Tetragonal Zn4NiCuGa2 from first principles

This crystal was derived from Pd4NiCuGa2 (P4/mmm) by replacing Pd by Zn.

r2SCAN: meta-GGA DFT (our DFT code), gave the structure
HSE06: hybrid DFT (our DFT code), relaxed for itself
PBEsol: plane-wave DFT (our DFT code), relaxed for itself
PET-OMat-S: machine-learned potential, relaxed for itself

Computing times, on virtual CPUs of a shared AMD EPYC server
Method | k-points | One run
r2SCAN (our DFT code) | 9×9×7 | 56 s on 1 CPU
r2SCAN (VASP) | 9×9×7 | not given
PBEsol (our DFT code) | 9×9×7 | 41 s on 1 CPU
MS1 (VASP) | 9×9×7 | not given
r2SCAN (our DFT code, second run) | 9×9×7 | 30 s on 1 CPU
HSEsol (our DFT code) | 7×7×6 | 60 s on 6 CPUs
HSE06 (our DFT code) | 7×7×6 | 71 s on 6 CPUs
PET-OMat-S | n/a | under 1 s on 1 CPU
One run is the wall time to compute the 8-atom cell from scratch, at fixed geometry with those k-points, plus any analysis of its bands, orbitals and charges, which differs between methods.

A machine-learned potential finds that this structure, once disturbed, distorts and gains at least 59 meV per atom. The properties listed below are for a state with no moment on Ni. HSE06 tends to make a metal's bands too wide and its moments too large, so a GGA is often nearer to measurement. The density of states is a broadened average over interpolated bands, and can be 20% or more from the value at the Fermi level itself.

The crystal is tetragonal (P4/mmm). Its primitive cell in POSCAR format:
Zn4NiCuGa2
1.0
4.674 0 0
0 4.674 0
0 0 5.0817
Ni Cu Ga Zn
1 1 2 4
Direct
0 0 0
0.5 0.5 0.5
0 0 0.5
0.5 0.5 0
0 0.5 0.2479
0 0.5 0.7521
0.5 0 0.2479
0.5 0 0.7521

Formation energy (eV/atom): r2SCAN gives −0.002, HSE06 gives −0.037, PBEsol gives −0.032, PET-OMat-S gives −0.029
Volume per atom (Å³): r2SCAN gives 13.88, HSE06 gives 14.27, PBEsol gives 13.71, PET-OMat-S gives 14.51
Density of states at E_F (states/eV per atom): r2SCAN gives 0.29, HSE06 gives 0.22, PBEsol gives 0.30
Highest phonon at Γ (cm⁻¹): HSE06 gives 219, PBEsol gives 239, PET-OMat-S gives 227

It has no band gap in r2SCAN. It has none in HSEsol or HSE06 either. With 12×12×9 k-points in place of 9×9×7, r2SCAN gives a density of states at E_F of 0.33 states/eV per atom.

At 0 K, PBEsol finds it unstable against strain.